Relaxed structures: PdAu3In

Films of PdAu3In were cut with (001), (010) or (110) faces. Each has the bulk's composition, and bare surfaces. Indices refer to the conventional cell of the ordered crystal (C2/c). On the tetragonal axes of the simpler crystal in which Pd and In aren't told apart, (001) is of the type {110}, (010) is of the type {001} and (110) is of the type {112}. The in-plane lattice was held at the bulk's, and all atoms relaxed.

PdAu3In (Cmcm), relaxed in PBEsol:
{"group": "Cmcm", "cell": {"a": 4.059, "b": 21.32, "c": 3.941}, "sites": [["Au", "4c", 0, 0.0485, 0.25], ["Au", "4c", 0, 0.2494, 0.25], ["Au", "4c", 0, 0.448, 0.25], ["In", "4c", 0, 0.3488, 0.75], ["Pd", "4c", 0, 0.1472, 0.75]]}

The (001) surface of PdAu3In (Cmcm), 7.9 Å film, relaxed in r2SCAN:
20
Lattice="10.9633 -0.0025 0 -0.7647 4.0253 0 0 0 18.898" pbc="T T F"
In 7.399 1.366 6.367
Au 0.598 2.159 6.476
Au 4.97 2.989 6.481
Au 9.062 3.767 6.488
Pd 3.154 0.559 6.66
Au 0.971 0.145 8.422
In 2.81 2.579 8.377
Au 5.392 0.984 8.452
Au 9.427 1.751 8.468
Pd 7.07 3.388 8.62
Pd 3.144 0.557 10.278
Au 0.786 2.195 10.43
Au 4.821 2.961 10.446
In 7.403 1.366 10.521
Au 9.242 3.801 10.476
Pd 7.059 3.386 12.238
Au 1.151 0.179 12.41
Au 5.243 0.956 12.418
Au 9.615 1.787 12.422
In 2.814 2.58 12.531

The (001) surface of PdAu3In (Cmcm), 7.9 Å film, relaxed in PBEsol:
20
Lattice="10.8524 -0.0047 0 -0.7578 3.9889 0 0 0 18.898" pbc="T T F"
In 7.332 1.353 6.413
Au 0.612 2.143 6.495
Au 4.896 2.957 6.516
Au 9.026 3.742 6.509
Pd 3.125 0.554 6.668
Au 0.989 0.148 8.448
In 2.773 2.554 8.413
Au 5.311 0.969 8.471
Au 9.368 1.74 8.468
Pd 7.004 3.357 8.546
Pd 3.106 0.55 10.352
Au 0.741 2.168 10.43
Au 4.799 2.938 10.427
In 7.336 1.354 10.485
Au 9.121 3.76 10.45
Pd 6.984 3.354 12.23
Au 1.083 0.166 12.389
Au 5.213 0.951 12.382
Au 9.497 1.765 12.403
In 2.777 2.554 12.485

The (010) surface of PdAu3In (Cmcm), 10.7 Å film, relaxed in r2SCAN:
10
Lattice="3.9646 0.0131 0 -0.0135 4.0973 0 0 0 21.6211" pbc="T T F"
Au 2.973 0.01 6.563
Au 0.984 2.052 6.576
Pd 0.991 0.003 8.62
In 2.967 2.058 8.697
Au 2.973 0.01 10.8
Au 0.984 2.052 10.821
In 0.991 0.003 12.924
Pd 2.967 2.058 13.001
Au 2.973 0.01 15.045
Au 0.984 2.052 15.058

The (010) surface of PdAu3In (Cmcm), 10.7 Å film, relaxed in PBEsol:
10
Lattice="3.9389 0.0138 0 -0.0126 4.0603 0 0 0 21.6211" pbc="T T F"
Au 2.954 0.01 6.608
Au 0.978 2.034 6.618
Pd 0.985 0.003 8.642
In 2.948 2.041 8.716
Au 2.954 0.01 10.8
Au 0.978 2.034 10.821
In 0.985 0.003 12.905
Pd 2.948 2.041 12.98
Au 2.954 0.01 15.003
Au 0.978 2.034 15.013

The (110) surface of PdAu3In (Cmcm), 8.0 Å film, relaxed in r2SCAN:
20
Lattice="3.9646 0.0024 0 -0.0068 10.9633 0 0 0 20.5632" pbc="T T F"
In 2.929 7.843 6.699
Au 0.946 9.784 6.715
Au 0.948 5.904 7.19
Pd 2.932 3.938 7.758
Au 0.951 1.842 7.962
Au 2.928 10.781 8.37
Au 2.93 6.582 9.238
Pd 0.947 8.654 9.209
In 0.949 4.293 9.546
Au 2.933 2.158 10.037
Au 0.952 0.135 10.526
In 2.929 8.963 11.017
Au 0.948 6.675 11.325
Pd 2.931 4.603 11.354
Au 0.95 2.476 12.193
Au 2.934 0.451 12.601
Pd 0.946 9.319 12.805
Au 2.93 7.353 13.373
Au 2.932 3.473 13.848
In 0.949 5.414 13.864

The (110) surface of PdAu3In (Cmcm), 8.0 Å film, relaxed in PBEsol:
20
Lattice="3.9389 0.0026 0 -0.0063 10.8524 0 0 0 20.5632" pbc="T T F"
Au 0.94 9.876 6.734
In 2.911 7.906 6.832
Au 0.942 5.927 7.274
Pd 2.913 3.923 7.784
Au 0.945 1.811 7.982
Au 2.909 10.667 8.457
Pd 0.941 8.54 9.121
Au 2.912 6.473 9.273
In 0.943 4.251 9.587
Au 2.914 2.159 10.032
Au 0.946 0.112 10.532
In 2.91 8.872 10.977
Au 0.942 6.65 11.29
Pd 2.913 4.583 11.442
Au 0.944 2.456 12.106
Au 2.915 0.46 12.581
Pd 0.94 9.2 12.779
Au 2.911 7.196 13.289
In 0.943 5.217 13.731
Au 2.913 3.247 13.829
